Relaxed structures: AlB5N6

In AlB5N6 at 1 GPa, every B atom was replaced by Ga or In. Each began in the structure of AlB5N6, and the atoms and the lattice relaxed at 1 GPa within its symmetry.

AlGa5N6 (Amm2), at 1 GPa, relaxed in rev-vdW-DF2 (VASP):
{"group": "Amm2", "cell": {"a": 5.904, "b": 3.204, "c": 16.641}, "sites": [["Al", "2a", 0, 0, 0.6658], ["Ga", "2a", 0, 0, 0.0013], ["Ga", "2a", 0, 0, 0.3324], ["Ga", "2b", 0.5, 0, 0.1113], ["Ga", "2b", 0.5, 0, 0.4444], ["Ga", "2b", 0.5, 0, 0.778], ["N", "2a", 0, 0, 0.1135], ["N", "2a", 0, 0, 0.4444], ["N", "2a", 0, 0, 0.7752], ["N", "2b", 0.5, 0, 0.2223], ["N", "2b", 0.5, 0, 0.5558], ["N", "2b", 0.5, 0, 0.889]]}

AlIn5N6 (Amm2), at 1 GPa, relaxed in rev-vdW-DF2 (VASP):
{"group": "Amm2", "cell": {"a": 5.614, "b": 3.497, "c": 18.717}, "sites": [["Al", "2a", 0, 0, 0.6701], ["In", "2a", 0, 0, 0.0095], ["In", "2a", 0, 0, 0.3326], ["In", "2b", 0.5, 0, 0.1105], ["In", "2b", 0.5, 0, 0.4416], ["In", "2b", 0.5, 0, 0.7745], ["N", "2a", 0, 0, 0.1249], ["N", "2a", 0, 0, 0.4461], ["N", "2a", 0, 0, 0.7689], ["N", "2b", 0.5, 0, 0.219], ["N", "2b", 0.5, 0, 0.5518], ["N", "2b", 0.5, 0, 0.8838]]}
